Relaxed structures: PtCuAl3

In PtCuAl3, every Pt atom was replaced by Ni or Rh. Each began in the structure of PtCuAl3, and the atoms and the lattice relaxed within its symmetry.

PtCuAl3 (P-3m1), relaxed in r2SCAN (GPAW):
{"group": "P-3m1", "cell": {"a": 4.214, "c": 10.085}, "sites": [["Al", "2c", 0, 0, 0.2393], ["Al", "2d", "1/3", "2/3", 0.0735], ["Al", "2d", "1/3", "2/3", 0.5698], ["Cu", "2d", "1/3", "2/3", 0.33], ["Pt", "2d", "1/3", "2/3", 0.8235]]}

RhCuAl3 (P-3m1), relaxed in r2SCAN (GPAW):
{"group": "P-3m1", "cell": {"a": 4.146, "c": 10.182}, "sites": [["Al", "2c", 0, 0, 0.2308], ["Al", "2d", "1/3", "2/3", 0.0692], ["Al", "2d", "1/3", "2/3", 0.5729], ["Cu", "2d", "1/3", "2/3", 0.3297], ["Rh", "2d", "1/3", "2/3", 0.8183]]}

NiCuAl3 (P-3m1), held on the lattice of PtCuAl3, relaxed in PBE (VASP):
{"group": "P-3m1", "cell": {"a": 4.24, "c": 10.143}, "sites": [["Al", "2c", 0, 0, 0.2268], ["Al", "2d", "1/3", "2/3", 0.0695], ["Al", "2d", "1/3", "2/3", 0.5763], ["Cu", "2d", "1/3", "2/3", 0.3235], ["Ni", "2d", "1/3", "2/3", 0.8221]]}
